Relaxed structures: CrAu4

Films of CrAu4 with (110) faces were cut to different thicknesses. Each has the bulk's composition, and bare surfaces. Indices refer to the conventional cell of the ordered crystal (I4/m). On the cubic axes of the simpler crystal in which Cr and Au aren't told apart, (110) is of the type {210}. The in-plane lattice was held at the bulk's, and all atoms relaxed.

The (110) surface of CrAu4 (I4/m), 4.6 Å film, spin-polarized, relaxed in PBE (Quantum ESPRESSO):
5
Lattice="4.0859 0 0 -2.043 4.6122 0 0 0 16.6796" pbc="T T F"
Au 2.043 3.837 6.681
Au 0 1.936 7.304
Cr 2.043 0 8.34
Au 2.043 2.677 9.375
Au 0 0.776 9.998

The (110) surface of CrAu4 (I4/m), 9.2 Å film, spin-polarized, relaxed in PBE (Quantum ESPRESSO):
10
Lattice="4.0859 0 0 -2.043 4.6122 0 0 0 21.2933" pbc="T T F"
Au 2.043 3.86 6.636
Au 0 1.936 7.362
Cr 2.043 0.072 8.304
Au 2.043 2.758 9.26
Au 0 0.893 10.174
Au 0 3.719 11.12
Au 2.043 1.854 12.034
Cr 2.043 4.54 12.989
Au 0 2.676 13.932
Au 2.043 0.752 14.657

The (110) surface of CrAu4 (I4/m), 13.8 Å film, spin-polarized, relaxed in PBE (Quantum ESPRESSO):
15
Lattice="4.0859 0 0 -2.043 4.6122 0 0 0 25.907" pbc="T T F"
Au 2.043 3.812 6.657
Au 0 1.896 7.37
Cr 2.043 0.028 8.325
Au 2.043 2.725 9.275
Au 0 0.882 10.174
Au 0 3.724 11.12
Au 2.043 1.844 12.06
Cr 0 0 12.953
Au 0 2.769 13.847
Au 2.043 0.888 14.787
Au 2.043 3.731 15.733
Au 0 1.887 16.632
Cr 0 4.584 17.582
Au 2.043 2.717 18.537
Au 0 0.8 19.25
